Crystal record: Sc5Ir4In (P4/mmm)

The starting structure is a calculated one from the Alexandria database (agm003646870).

We optimised the atoms and lattice with plane-wave r2SCAN in VASP, keeping the symmetry. For comparison we relaxed it with PBEsol (VASP) and the machine-learned potential PET-OMat-S.

Computing times, on virtual CPUs of a shared Intel Xeon server
Method | k-points | One run
r2SCAN (VASP) | 8×8×2 | 3.1 min on 2 CPUs
PBEsol (VASP) | 8×8×2 | 3 min on 1 CPU
HSE12s (VASP) | 5×5×1 | 3 min on 12 CPUs
HSE06 (VASP) | 5×5×1 | 2.9 min on 12 CPUs
PET-OMat-S | n/a | under 1 s on 1 CPU
One run is the wall time to compute the 10-atom cell from scratch, at fixed geometry with those k-points, plus any analysis of its bands, orbitals and charges, which differs between methods.

Tetragonal, P4/mmm (No. 123), with a = 3.135 Å, c = 18.341 Å
Sc 1a (0, 0, 0), 2g (0, 0, 0.1829), 2g (0, 0, 0.3667)
In 1d (1/2, 1/2, 1/2)
Ir 2h (1/2, 1/2, 0.0918), 2h (1/2, 1/2, 0.2772)

Property | Method and value
Formation energy (eV/atom) | r2SCAN gives −1.031, PBEsol gives −0.909, PET-OMat-S gives −0.912
Volume per atom (Å³) | r2SCAN gives 18.02, PBEsol gives 17.54, PET-OMat-S gives 18.27
Bulk modulus (GPa) | PBEsol gives 128, PET-OMat-S gives 110
Shear modulus (GPa) | PBEsol gives 71, PET-OMat-S gives 57
Debye temperature from elasticity (K) | PBEsol gives 331, PET-OMat-S gives 299
Highest TO phonon at Γ (cm⁻¹) | PBEsol gives 333, PET-OMat-S gives 340

It has no band gap in r2SCAN. r2SCAN in the program GPAW has no result, as it didn't converge within the allowed steps. PBEsol in the program GPAW has no result, as it didn't converge within the allowed steps.

At 0 K, PBEsol finds no imaginary vibration at the zone centre.